Relaxed structures: Fe2Co3Pd3

Films of Fe2Co3Pd3 with (11-20) faces were cut to different thicknesses. Each has the bulk's composition, and bare surfaces. Indices refer to the conventional cell of the ordered crystal (P3m1). The in-plane lattice was held at the bulk's, and all atoms relaxed.

Fe2Co3Pd3 (P3m1), spin-polarized, relaxed in r2SCAN:
{"group": "P3m1", "cell": {"a": 2.703, "c": 16.416}, "sites": [["Co", "1b", "1/3", "2/3", 0.1282], ["Co", "1b", "1/3", "2/3", 0.6386], ["Co", "1c", "2/3", "1/3", 0.8673], ["Fe", "1a", 0, 0, 0.2384], ["Fe", "1a", 0, 0, 0.7534], ["Pd", "1a", 0, 0, 0.5108], ["Pd", "1a", 0, 0, 0.9974], ["Pd", "1c", "2/3", "1/3", 0.3659]]}

The (11-20) surface of Fe2Co3Pd3 (P3m1), 4.0 Å film, spin-polarized, relaxed in PBEsol:
24
Lattice="16.4378 0 0 0 4.5824 0 0 0 15.6455" pbc="T T F"
Pd 10.404 3.849 6.432
Pd 0.065 2.253 6.485
Pd 8.03 2.258 6.478
Fe 4.089 2.277 6.571
Co 5.979 0.819 6.716
Co 14.306 0.787 6.706
Fe 12.478 2.402 6.659
Co 2.181 3.7 6.709
Fe 12.388 0.07 7.823
Co 2.194 1.489 7.823
Pd 10.332 1.564 7.823
Co 14.431 3.02 7.823
Co 5.968 3.079 7.823
Pd 8.117 4.534 7.823
Pd 0.041 4.558 7.823
Fe 4.064 4.568 7.823
Co 5.979 0.819 8.93
Co 14.306 0.787 8.939
Co 2.181 3.7 8.937
Fe 12.478 2.402 8.986
Fe 4.089 2.277 9.075
Pd 0.065 2.253 9.161
Pd 8.03 2.258 9.167
Pd 10.404 3.849 9.214

The (11-20) surface of Fe2Co3Pd3 (P3m1), 4.0 Å film, spin-polarized, relaxed in r2SCAN:
24
Lattice="16.4156 0 0 0 4.6812 0 0 0 15.6455" pbc="T T F"
Pd 10.403 3.94 6.405
Pd 8.029 2.231 6.451
Pd 0.037 2.37 6.462
Fe 4.108 2.338 6.593
Fe 12.432 2.471 6.631
Co 6.007 0.71 6.682
Co 14.293 0.835 6.687
Co 2.134 3.844 6.681
Pd 0.038 0.051 7.823
Fe 12.351 0.078 7.823
Co 2.208 1.603 7.823
Pd 10.322 1.609 7.823
Co 6.002 3.02 7.823
Co 14.385 3.111 7.823
Pd 8.119 4.556 7.823
Fe 4.052 4.668 7.823
Co 6.007 0.71 8.963
Co 14.293 0.835 8.959
Fe 12.432 2.471 9.014
Co 2.134 3.844 8.964
Fe 4.108 2.338 9.053
Pd 8.029 2.231 9.195
Pd 0.037 2.37 9.183
Pd 10.403 3.94 9.241

The (11-20) surface of Fe2Co3Pd3 (P3m1), 5.3 Å film, spin-polarized, relaxed in PBEsol:
32
Lattice="16.4378 0 0 0 4.5824 0 0 0 16.9683" pbc="T T F"
Pd 8.041 2.279 6.424
Pd 10.427 3.855 6.376
Pd 0.016 2.262 6.455
Fe 4.107 2.268 6.641
Fe 12.483 2.375 6.71
Co 14.307 0.825 6.85
Co 6.002 0.877 6.862
Co 2.162 3.607 6.892
Co 2.167 1.426 7.743
Pd 10.333 1.575 7.739
Fe 12.367 0.047 7.819
Co 6.023 3.1 7.772
Co 14.381 3.072 7.799
Pd 0.046 4.563 7.773
Fe 4.077 4.557 7.827
Pd 8.125 4.553 7.77
Fe 4.077 2.266 9.141
Fe 12.367 2.339 9.149
Co 6.023 0.809 9.196
Co 14.381 0.781 9.169
Pd 0.046 2.272 9.195
Pd 8.125 2.262 9.198
Co 2.167 3.717 9.225
Pd 10.333 3.866 9.229
Co 2.162 1.316 10.076
Co 14.307 3.117 10.118
Co 6.002 3.168 10.106
Fe 12.483 0.084 10.258
Fe 4.107 4.559 10.328
Pd 0.016 4.553 10.513
Pd 8.041 4.57 10.544
Pd 10.427 1.564 10.592

The (11-20) surface of Fe2Co3Pd3 (P3m1), 5.3 Å film, spin-polarized, relaxed in r2SCAN:
32
Lattice="16.4156 0 0 0 4.6812 0 0 0 16.9683" pbc="T T F"
Pd 8.044 2.292 6.417
Pd 0.03 2.353 6.424
Pd 10.439 3.891 6.376
Fe 4.085 2.323 6.544
Fe 12.408 2.343 6.538
Co 6.008 0.859 6.818
Co 2.142 3.765 6.824
Co 14.317 0.977 6.862
Co 2.183 1.538 7.735
Pd 10.362 1.555 7.733
Co 5.986 3.111 7.745
Co 14.291 3.183 7.722
Pd 0.025 0.017 7.785
Pd 8.111 4.611 7.765
Fe 4.071 4.662 7.849
Fe 12.408 4.652 7.81
Fe 4.071 2.321 9.12
Co 5.986 0.77 9.224
Co 14.291 0.842 9.246
Pd 8.111 2.271 9.203
Fe 12.408 2.311 9.158
Pd 0.025 2.358 9.183
Co 2.183 3.879 9.233
Pd 10.362 3.895 9.235
Co 2.142 1.425 10.145
Co 6.008 3.199 10.15
Co 14.317 3.317 10.106
Fe 12.408 0.003 10.431
Fe 4.085 4.663 10.424
Pd 0.03 0.012 10.544
Pd 10.439 1.551 10.592
Pd 8.044 4.633 10.552

The (11-20) surface of Fe2Co3Pd3 (P3m1), 6.6 Å film, spin-polarized, relaxed in PBEsol:
40
Lattice="16.4378 0 0 0 4.5824 0 0 0 18.2911" pbc="T T F"
Pd 8.011 2.275 6.435
Pd 10.452 3.842 6.376
Pd 0.009 2.292 6.485
Fe 4.074 2.252 6.643
Fe 12.524 2.37 6.7
Co 14.312 0.849 6.831
Co 5.951 0.872 6.844
Co 2.172 3.658 6.827
Pd 10.348 1.558 7.697
Pd 8.115 4.55 7.716
Pd 0.05 0.005 7.755
Fe 12.404 0.029 7.844
Co 2.183 1.469 7.851
Co 5.999 3.093 7.857
Co 14.363 3.103 7.893
Fe 4.072 4.524 7.85
Co 6.07 0.696 9.146
Co 14.369 0.779 9.146
Fe 4.118 2.211 9.146
Pd 0.059 2.29 9.146
Pd 8.091 2.267 9.146
Fe 12.374 2.29 9.146
Co 2.159 3.787 9.146
Pd 10.343 3.848 9.146
Fe 12.404 0.029 10.447
Co 2.183 1.469 10.44
Co 5.999 3.093 10.434
Co 14.363 3.103 10.399
Fe 4.072 4.524 10.441
Pd 0.05 0.005 10.536
Pd 10.348 1.558 10.594
Pd 8.115 4.55 10.575
Co 5.951 0.872 11.447
Co 14.312 0.849 11.46
Co 2.172 3.658 11.464
Fe 4.074 2.252 11.648
Fe 12.524 2.37 11.592
Pd 0.009 2.292 11.806
Pd 8.011 2.275 11.856
Pd 10.452 3.842 11.915

The (11-20) surface of Fe2Co3Pd3 (P3m1), 6.6 Å film, spin-polarized, relaxed in r2SCAN:
40
Lattice="16.4156 0 0 0 4.6812 0 0 0 18.2911" pbc="T T F"
Pd 10.41 3.899 6.332
Pd 8.03 2.306 6.443
Fe 12.394 2.328 6.456
Pd 0.035 2.373 6.453
Fe 4.082 2.33 6.564
Co 5.987 0.839 6.788
Co 14.281 1.033 6.811
Co 2.156 3.798 6.773
Pd 0.028 0.033 7.745
Pd 10.401 1.564 7.708
Pd 8.119 4.629 7.736
Fe 12.418 4.614 7.703
Co 2.198 1.555 7.8
Co 5.952 3.133 7.818
Co 14.295 3.197 7.794
Fe 4.058 4.675 7.851
Co 14.299 0.629 9.146
Co 6.018 0.718 9.146
Fe 12.533 2.235 9.146
Fe 4.068 2.328 9.146
Pd 8.078 2.3 9.146
Pd 0.015 2.36 9.146
Co 2.151 3.914 9.146
Pd 10.421 3.895 9.146
Fe 4.058 4.675 10.44
Pd 0.028 0.033 10.547
Co 2.198 1.555 10.491
Co 5.952 3.133 10.473
Co 14.295 3.197 10.497
Pd 10.401 1.564 10.583
Pd 8.119 4.629 10.555
Fe 12.418 4.614 10.588
Co 5.987 0.839 11.503
Co 14.281 1.033 11.48
Co 2.156 3.798 11.518
Fe 4.082 2.33 11.727
Pd 8.03 2.306 11.848
Fe 12.394 2.328 11.835
Pd 0.035 2.373 11.838
Pd 10.41 3.899 11.959
